Relaxed structures: ZrTi3Si4

The Ti and Zr atoms of ZrTi3Si4 were arranged in different patterns on the sites that they share. All patterns used one cell of 16 atoms with 8 of these sites, and the atoms and the lattice relaxed.

ZrTi3Si4 (Pmc21), Pmc21 order with 40% unlike pairs, relaxed in PBEsol (VASP):
{"group": "Pmc2_1", "cell": {"a": 3.662, "b": 10.103, "c": 6.595}, "sites": [["Si", "2a", 0, 0.2, 0.5298], ["Si", "2a", 0, 0.3082, 0.0561], ["Si", "2b", 0.5, 0.0563, 0.4488], ["Si", "2b", 0.5, 0.4527, 0.9631], ["Ti", "2a", 0, 0.0606, 0.1697], ["Ti", "2a", 0, 0.4383, 0.6831], ["Ti", "2b", 0.5, 0.3128, 0.3241], ["Zr", "2b", 0.5, 0.1916, 0.8234]]}

ZrTi3Si4 (Pmc21), Pmc21 order with 30% unlike pairs, relaxed in r2SCAN (VASP):
{"group": "Pmc2_1", "cell": {"a": 3.678, "b": 10.161, "c": 6.661}, "sites": [["Si", "2a", 0, 0.1904, 0.539], ["Si", "2a", 0, 0.2947, 0.0473], ["Si", "2b", 0.5, 0.0507, 0.4543], ["Si", "2b", 0.5, 0.4385, 0.9604], ["Ti", "2a", 0, 0.0583, 0.1772], ["Ti", "2b", 0.5, 0.1854, 0.8206], ["Ti", "2b", 0.5, 0.3087, 0.3252], ["Zr", "2a", 0, 0.4367, 0.6743]]}

ZrTi3Si4 (Pmc21), Pmc21 order with 30% unlike pairs, relaxed in PBEsol (VASP):
{"group": "Pmc2_1", "cell": {"a": 3.664, "b": 10.102, "c": 6.604}, "sites": [["Si", "2a", 0, 0.1913, 0.5388], ["Si", "2a", 0, 0.2938, 0.0475], ["Si", "2b", 0.5, 0.0497, 0.4543], ["Si", "2b", 0.5, 0.4394, 0.9601], ["Ti", "2a", 0, 0.0578, 0.1776], ["Ti", "2b", 0.5, 0.1862, 0.8201], ["Ti", "2b", 0.5, 0.3087, 0.3252], ["Zr", "2a", 0, 0.4372, 0.6745]]}
